Computed properties of Ba3RuSb2O6 (P-3m1)

Ba3RuSb2O6 was modelled from Ba3FeSb2O6 (P-3m1) by replacing Fe by Ru.

Method
Structure relaxed by r2SCAN in the program VASP. Also run on that structure: PBEsol+SOC (VASP). Relaxed separately: PBEsol (Quantum ESPRESSO) and the machine-learned potential CHGNet 0.3.0.

Computing times, on virtual CPUs of a shared AMD EPYC server
Method | k-points | One run
r2SCAN (VASP) | 7×7×5 | not given
PBEsol (Quantum ESPRESSO) | 7×7×5 | 1.7 min on 8 CPUs
PBEsol+SOC (VASP) | 7×7×5 | not given
SCAN (VASP) | 7×7×5 | not given
rMS-RPBEl (VASP) | 7×7×5 | not given
HSE06 (VASP) | 4×4×3 | not given
CHGNet 0.3.0 | n/a | under 1 s on 1 CPU
PBEsol+DMFT (w2dynamics) | 6×6×6 | not given
One run is the wall time to compute the 12-atom cell from scratch, at fixed geometry with those k-points, plus any analysis of its bands, orbitals and charges, which differs between methods. DMFT's k-points and times are for primitive cells, which can have fewer atoms, and one run covers its bands and all the iterations of its loop.

The density of states is a broadened average over interpolated bands, and can be 20% or more from the value at the Fermi level itself.

Structure
data_Ba3RuSb2O6
_symmetry_space_group_name_H-M 'P-3m1'
_symmetry_Int_Tables_number 164
_cell_length_a 5.814
_cell_length_b 5.814
_cell_length_c 6.996
_cell_angle_alpha 90
_cell_angle_beta 90
_cell_angle_gamma 120
loop_
_atom_site_label
_atom_site_fract_x
_atom_site_fract_y
_atom_site_fract_z
O1 0.3419 0.1709 0.318
Ru1 0 0 0.5
Sb1 0.6667 0.3333 0.1454
Ba1 0 0 0
Ba2 0.3333 0.6667 0.3604

Properties
Formation energy (eV/atom): r2SCAN gives −1.904, PBEsol gives −1.727
Volume per atom (Å³): r2SCAN gives 17.07, PBEsol gives 16.67, CHGNet 0.3.0 gives 18.48
Density of states within 0.4 eV of E_F (states/eV per atom): r2SCAN gives 0.31, PBEsol gives 0.41, PBEsol+SOC gives 0.37

It has no band gap in r2SCAN, and the states at the Fermi level are mainly Ru d and O p. Dynamical mean-field theory (PBEsol+DMFT in w2dynamics; U = 4.8 eV and J = 0.62 eV on Ru d; a static U of 8 eV on O p and 2 eV on Sb p) describes the paramagnet at 600 K. Such results depend on U and J, and some true Mott insulators stay metals. The paramagnet is a Fermi liquid. It has a mass enhancement of 1.0 and no large unscreened d moment.

Stability
At 0 K, CHGNet 0.3.0 finds it unstable, with imaginary vibration at the zone centre (down to 131i cm⁻¹).